Tetragonal MgZnCrO4 from first principles

The starting structure is that of Zn2TiO4 (P4322), with Ti replaced by Cr, and the Zn on one of its sites replaced by Mg.

Method
VASP relaxed the atoms and the lattice in PBE+U, with PBE PAW potentials (O, Mg, Cr_pv, Zn), a 520 eV cutoff, Gaussian smearing of 0.05 eV, U = 3.7 eV on Cr d and 4×4×3 k-points along the computed cell's own vectors. r2SCAN was run once at that geometry, with no U, from the same starting spins. Its potential for Cr has the 3p shell in the core. The spins are collinear and spin–orbit coupling is left out, so no moment has an orbital part. An atom's moment is the part within a sphere round it, so the atoms' moments needn't add up to the cell's. In a test, such moments on V to Ni lay typically 0.2 to 0.4 μB from measured ordered moments. In a test, a search of spin orders like the one below ended with antiparallel spins for three in four known antiferromagnets, and with parallel ones for seven in eight ferromagnets.

Computing times, on virtual CPUs of a shared server
Method | k-points | Work | Runs | Total CPU time
PBE+U (VASP) | 4×4×3 | 1 cell of 28 atoms, relaxed | 5 | 3.4 h
r2SCAN (VASP) | 4×4×3 | 1 cell of 28 atoms, fixed geometry | 1 | 56 min
A total includes any relaxation, mostly from another method's geometry, and further runs for band edges, spin states, other properties or references, whose cells and meshes can differ.

The PBE+U formation energy is against the pure elements, each relaxed by the same method but with no U on Cr. It includes the fitted corrections of Wang et al. (2021) that the Materials Project uses: −0.687 eV for each O and −1.999 eV for each Cr. In a test on known compounds, such values lay typically 0.05 eV per atom from measured enthalpies, and over 0.18 in one case of ten. It doesn't show whether the crystal is stable against other compounds.

Structure
The crystal is tetragonal (P4322). Its 28-atom cell in POSCAR format:
MgZnCrO4
1.0
6.0086 0 0
0 6.0086 0
0 0 8.4792
O Mg Cr Zn
16 4 4 4
Direct
0.5159 0.7288 0.7343
0.5159 0.2712 0.7657
0.7282 0.9705 0.5001
0.7282 0.0295 0.9999
0.7288 0.5159 0.5157
0.7288 0.4841 0.9843
0.9705 0.7282 0.7499
0.9705 0.2718 0.7501
0.0295 0.7282 0.2501
0.0295 0.2718 0.2499
0.2712 0.5159 0.4843
0.2712 0.4841 0.0157
0.2718 0.9705 0.4999
0.2718 0.0295 0.0001
0.4841 0.7288 0.2657
0.4841 0.2712 0.2343
0.2518 0.2518 0.625
0.2518 0.7482 0.875
0.7482 0.2518 0.375
0.7482 0.7482 0.125
0.2516 0.5 0.25
0.5 0.7484 0.5
0.5 0.2516 0
0.7484 0.5 0.75
0 0.2496 0
0 0.7504 0.5
0.2496 0 0.25
0.7504 0 0.75

Spin moments in μB, in the same order of atoms:
PBE+U: −0.04 −0.04 −0.05 −0.05 −0.04 −0.04 −0.05 −0.05 −0.05 −0.05 −0.04 −0.04 −0.05 −0.05 −0.04 −0.04 0.00 0.00 0.00 0.00 2.15 2.15 2.15 2.15 0.00 0.00 0.00 0.00
r2SCAN: −0.03 −0.03 −0.05 −0.05 −0.03 −0.03 −0.05 −0.05 −0.05 −0.05 −0.03 −0.03 −0.05 −0.05 −0.03 −0.03 0.00 0.00 0.00 0.00 2.12 2.12 2.12 2.12 0.00 0.00 0.00 0.00

Results
Property | Method and value
Net spin moment of the 28-atom cell | PBE+U gives 8.00 μB, r2SCAN gives 8.00 μB
Formation energy | PBE+U gives −2.226 eV/atom
Volume | PBE+U gives 10.93 Å³ per atom

In PBE+U the state given has parallel spins, and a gap at the computed k-points. Its spins started with sizes of 4 μB on Cr. The crystal was first relaxed from a start with parallel spins, and two other patterns of signs were then tried at that geometry. The first state is the one given. The nearest other had antiparallel spins that don't cancel, with a net moment of 4.00 μB for this cell, and lay 8 meV per atom of Cr above it. So small a difference leaves the true order open. The relaxation kept the symmetry of the atoms and their starting spins. Any distortions of under 0.02 Å were then averaged out.